Relaxed structures: YScInN3

In YScInN3, one Y atom in 5 was replaced by Ti, Ba or Hf. All runs used one cell of 30 atoms, in which the atoms and the lattice relaxed.

Ti substituting for Y in YScInN3 (Imm2), 1 in 5, relaxed in PBEsol (Quantum ESPRESSO):
30
Lattice="4.8872 -4.9197 2.3133 -4.8872 -4.9197 2.3133 0 -6.5621 -4.6322" pbc="T T T"
N -0.082 -6.562 -2.476
Sc -1.608 -8.176 -2.357
N 3.36 -9.965 -2.325
N -3.259 -9.932 -2.338
N -0.111 -9.822 -2.299
In 1.63 -8.176 -2.328
Y 0.032 -13.155 -0.011
N -1.644 -11.492 0.004
N 1.727 -11.485 -0.004
Y 0.011 -9.852 0.014
In -3.235 -9.837 -0.024
Sc 3.274 -9.845 -0.042
N -1.635 -8.201 -0.003
N 1.727 -8.201 -0.003
N 4.779 -8.201 -0.003
In -3.235 -6.564 0.018
Sc 3.274 -6.557 0.036
Y 0.011 -6.549 -0.019
N -1.644 -4.91 -0.009
N 1.727 -4.916 -0.002
Y 0.032 -3.246 0.005
In 1.63 -8.226 2.323
N -0.111 -6.579 2.293
N -3.259 -6.47 2.333
N 3.36 -6.437 2.32
Sc -1.715 -4.92 2.313
In 1.614 -4.92 2.313
Ti 4.814 -4.92 2.313
Sc -1.608 -8.226 2.351
N -0.082 -9.84 2.471

Ba substituting for Y in YScInN3 (Imm2), 1 in 5, spin-polarized, relaxed in PBEsol (Quantum ESPRESSO):
30
Lattice="4.9551 -4.993 2.3855 -4.9551 -4.993 2.3855 0 -6.6646 -4.7862" pbc="T T T"
N -0.132 -10 -2.431
N -3.101 -9.857 -2.373
In 1.653 -8.306 -2.383
N 3.161 -9.906 -2.346
Sc -1.65 -8.299 -2.321
N -0.138 -6.649 -2.219
Y 0.043 -9.995 -0.063
Sc 3.298 -6.667 -0.055
Y 0.01 -13.318 -0.015
N -1.67 -11.652 -0.043
N 1.744 -11.651 -0.005
In -3.27 -9.977 0.013
Sc 3.298 -9.983 0.04
N -1.649 -8.325 -0.008
N 1.75 -8.325 -0.008
N 4.834 -8.325 -0.008
In -3.27 -6.674 -0.028
Y 0.043 -6.656 0.048
N -1.67 -4.999 0.028
N 1.744 -4.999 -0.01
Y 0.01 -3.333 -0.001
N -0.138 -10.002 2.203
Sc -1.65 -8.351 2.305
N 3.161 -6.745 2.331
In 1.653 -8.345 2.368
N -3.101 -6.793 2.357
N -0.132 -6.651 2.416
Ba -4.912 -4.993 2.385
Sc -1.609 -4.993 2.385
In 1.693 -4.993 2.385

Hf substituting for Y in YScInN3 (Imm2), 1 in 5, relaxed in PBEsol (Quantum ESPRESSO):
30
Lattice="4.899 -4.9353 2.3279 -4.899 -4.9353 2.3279 0 -6.5814 -4.6579" pbc="T T T"
N -0.096 -6.588 -2.438
N -3.261 -9.959 -2.345
N -0.114 -9.859 -2.315
N 3.326 -9.947 -2.337
Sc -1.624 -8.216 -2.348
In 1.656 -8.226 -2.323
Y 0.024 -13.168 -0.005
N -1.654 -11.523 0.005
N 1.727 -11.52 -0.004
In -3.238 -9.865 0.001
Y 0.015 -9.876 0.014
Sc 3.272 -9.869 -0.019
N -1.649 -8.226 -0.001
N 1.727 -8.226 -0.001
N 4.793 -8.226 -0.001
In -3.238 -6.587 -0.003
Y 0.015 -6.576 -0.016
Sc 3.272 -6.583 0.017
N -1.654 -4.929 -0.007
N 1.727 -4.932 0.002
Y 0.024 -3.284 0.003
Sc -1.624 -8.236 2.346
In 1.656 -8.226 2.321
N -0.114 -6.593 2.313
N -3.261 -6.493 2.343
N 3.326 -6.505 2.335
Hf -4.895 -4.935 2.328
Sc -1.665 -4.935 2.328
In 1.626 -4.935 2.328
N -0.096 -9.864 2.436
